Relaxed structures: Sc3As2S

In Sc3As2S, every S atom was replaced by Se or Te. Each began in the structure of Sc3As2S, and the atoms and the lattice relaxed within its symmetry.

Sc3As2S (P-3m1), relaxed in r2SCAN (VASP):
{"group": "P-3m1", "cell": {"a": 3.82, "c": 9.342}, "sites": [["As", "2d", "1/3", "2/3", 0.8292], ["S", "1b", 0, 0, 0.5], ["Sc", "1a", 0, 0, 0], ["Sc", "2d", "1/3", "2/3", 0.3346]]}

Sc3As2S (P-3m1), relaxed in PBEsol (VASP):
{"group": "P-3m1", "cell": {"a": 3.773, "c": 9.23}, "sites": [["As", "2d", "1/3", "2/3", 0.8291], ["S", "1b", 0, 0, 0.5], ["Sc", "1a", 0, 0, 0], ["Sc", "2d", "1/3", "2/3", 0.3375]]}

Sc3As2S (P-3m1), relaxed in LAK (VASP):
{"group": "P-3m1", "cell": {"a": 3.858, "c": 9.42}, "sites": [["As", "2d", "1/3", "2/3", 0.8295], ["S", "1b", 0, 0, 0.5], ["Sc", "1a", 0, 0, 0], ["Sc", "2d", "1/3", "2/3", 0.332]]}

Sc3As2S (P-3m1), relaxed in MS1 (VASP):
{"group": "P-3m1", "cell": {"a": 3.832, "c": 9.372}, "sites": [["As", "2d", "1/3", "2/3", 0.8296], ["S", "1b", 0, 0, 0.5], ["Sc", "1a", 0, 0, 0], ["Sc", "2d", "1/3", "2/3", 0.3336]]}

Sc3As2Se (P-3m1), relaxed in PBEsol (VASP):
{"group": "P-3m1", "cell": {"a": 3.831, "c": 9.385}, "sites": [["As", "2d", "1/3", "2/3", 0.834], ["Sc", "1a", 0, 0, 0], ["Sc", "2d", "1/3", "2/3", 0.3225], ["Se", "1b", 0, 0, 0.5]]}

Sc3As2Se (P-3m1), relaxed in MS1 (VASP):
{"group": "P-3m1", "cell": {"a": 3.888, "c": 9.532}, "sites": [["As", "2d", "1/3", "2/3", 0.834], ["Sc", "1a", 0, 0, 0], ["Sc", "2d", "1/3", "2/3", 0.3206], ["Se", "1b", 0, 0, 0.5]]}

Sc3As2Te (P-3m1), relaxed in PBEsol (VASP):
{"group": "P-3m1", "cell": {"a": 3.909, "c": 9.688}, "sites": [["As", "2d", "1/3", "2/3", 0.8417], ["Sc", "1a", 0, 0, 0], ["Sc", "2d", "1/3", "2/3", 0.3027], ["Te", "1b", 0, 0, 0.5]]}

Sc3As2Te (P-3m1), relaxed in LAK (VASP):
{"group": "P-3m1", "cell": {"a": 3.996, "c": 9.922}, "sites": [["As", "2d", "1/3", "2/3", 0.8412], ["Sc", "1a", 0, 0, 0], ["Sc", "2d", "1/3", "2/3", 0.3012], ["Te", "1b", 0, 0, 0.5]]}

Sc3As2Te (P-3m1), relaxed in MS1 (VASP):
{"group": "P-3m1", "cell": {"a": 3.962, "c": 9.836}, "sites": [["As", "2d", "1/3", "2/3", 0.8413], ["Sc", "1a", 0, 0, 0], ["Sc", "2d", "1/3", "2/3", 0.3025], ["Te", "1b", 0, 0, 0.5]]}

Sc3As2Se (P-3m1), held on the lattice of Sc3As2S, relaxed in r2SCAN (VASP):
{"group": "P-3m1", "cell": {"a": 3.821, "c": 9.343}, "sites": [["As", "2d", "1/3", "2/3", 0.8337], ["Sc", "1a", 0, 0, 0], ["Sc", "2d", "1/3", "2/3", 0.3224], ["Se", "1b", 0, 0, 0.5]]}

Sc3As2Se (P-3m1), held on the lattice of Sc3As2S, relaxed in PBEsol (VASP):
{"group": "P-3m1", "cell": {"a": 3.773, "c": 9.23}, "sites": [["As", "2d", "1/3", "2/3", 0.834], ["Sc", "1a", 0, 0, 0], ["Sc", "2d", "1/3", "2/3", 0.3242], ["Se", "1b", 0, 0, 0.5]]}

Sc3As2Se (P-3m1), held on the lattice of Sc3As2S, relaxed in MS1 (VASP):
{"group": "P-3m1", "cell": {"a": 3.832, "c": 9.372}, "sites": [["As", "2d", "1/3", "2/3", 0.8341], ["Sc", "1a", 0, 0, 0], ["Sc", "2d", "1/3", "2/3", 0.322], ["Se", "1b", 0, 0, 0.5]]}
